Co2SnPO7 (Cm)

The starting structure is that of Mn2VPO7 (Cm), with Mn replaced by Co, and V replaced by Sn.

Method
VASP relaxed the atoms and the lattice in PBE+U, with PBE PAW potentials (O, P, Co, Sn_d), a 520 eV cutoff, Gaussian smearing of 0.05 eV, U = 3.32 eV on Co d and 5×5×2 k-points along the computed cell's own vectors. r2SCAN was run once at that geometry, with no U, from the same starting spins. The spins are collinear and spin–orbit coupling is left out, so no moment has an orbital part. An atom's moment is the part within a sphere round it, so the atoms' moments needn't add up to the cell's. In a test, such moments on V to Ni lay typically 0.2 to 0.4 μB from measured ordered moments. In a test, a search of spin orders like the one below ended with antiparallel spins for three in four known antiferromagnets, and with parallel ones for seven in eight ferromagnets.

Computing times, on virtual CPUs of a shared Intel Xeon server
Method | k-points | Work | Runs | Total CPU time
PBE+U (VASP) | 5×5×2 | 1 cell of 22 atoms, relaxed | 18 | 11 h
r2SCAN (VASP) | 5×5×2 | 1 cell of 22 atoms, fixed geometry | 1 | 62 min
A total includes any relaxation, mostly from another method's geometry, and further runs for band edges, spin states, other properties or references, whose cells and meshes can differ.

A machine-learned potential finds that the relaxed structure, once disturbed, distorts and gains about 20 meV per atom or more. The atoms moved far, or the cell changed much in shape, as it relaxed. So its bonds may not be those of the starting structure. In a metal, r2SCAN tends to overstate moments. The PBE+U formation energy is against the pure elements, each relaxed by the same method but with no U on Co. It includes the fitted corrections of Wang et al. (2021) that the Materials Project uses: −0.687 eV for each O and −1.638 eV for each Co. In a test on known compounds, such values lay typically 0.05 eV per atom from measured enthalpies, and over 0.18 in one case of ten. It doesn't show whether the crystal is stable against other compounds.

Structure
The crystal is monoclinic (Cm). Its 22-atom cell in JSON:
{"lattice_angstrom": [[-3.308, -4.0344, 0.2277], [-3.308, 4.0344, 0.2277], [-3.8163, 0.0, -10.0139]], "species": ["O", "O", "O", "O", "O", "O", "O", "O", "O", "O", "O", "O", "O", "O", "P", "P", "Co", "Co", "Co", "Co", "Sn", "Sn"], "fractional": [[0.1281, 0.1281, 0.6813], [0.0241, 0.0241, 0.947], [0.7691, 0.7691, 0.655], [0.2009, 0.5845, 0.7655], [0.5845, 0.2009, 0.7655], [0.7245, 0.4047, 0.995], [0.4047, 0.7245, 0.995], [0.6281, 0.6281, 0.1813], [0.5241, 0.5241, 0.447], [0.2691, 0.2691, 0.155], [0.7009, 0.0845, 0.2655], [0.0845, 0.7009, 0.2655], [0.2245, 0.9047, 0.495], [0.9047, 0.2245, 0.495], [0.0051, 0.0051, 0.5734], [0.5051, 0.5051, 0.0734], [0.2897, 0.8843, 0.8416], [0.8843, 0.2897, 0.8416], [0.7897, 0.3843, 0.3416], [0.3843, 0.7897, 0.3416], [0.4694, 0.4694, 0.639], [0.9694, 0.9694, 0.139]]}

Spin moments in μB, in the same order of atoms:
PBE+U: 0.04 0.16 0.00 0.22 0.22 0.05 0.05 −0.04 −0.16 0.00 −0.22 −0.22 −0.05 −0.05 −0.01 0.01 2.94 2.94 −2.94 −2.94 0.00 0.00
r2SCAN: −0.05 −0.19 0.00 −0.24 −0.24 −0.06 −0.06 0.05 0.19 0.00 0.24 0.24 0.06 0.06 0.01 −0.01 −2.90 −2.90 2.91 2.91 0.00 0.00

Results
Property | Method and value
Net spin moment of the 22-atom cell | PBE+U gives 0.00 μB, r2SCAN gives 0.01 μB
Formation energy | PBE+U gives −1.924 eV/atom
Volume | PBE+U gives 12.47 Å³ per atom

In PBE+U the state given has antiparallel spins that cancel, and no gap or one of under 0.1 eV. Its spins started with sizes of 0.6 μB on Co. The cell was doubled to hold this order. The crystal was first relaxed from a start with parallel spins, and two other patterns of signs were then tried at that geometry. The lower lay 5 meV per atom of Co below the first state, so it was relaxed in its turn and is the one given. The first had parallel spins, with a net moment of 14.00 μB for this cell. So small a difference leaves the true order open. The relaxation kept the symmetry of the atoms and their starting spins. Any distortions of under 0.02 Å were then averaged out.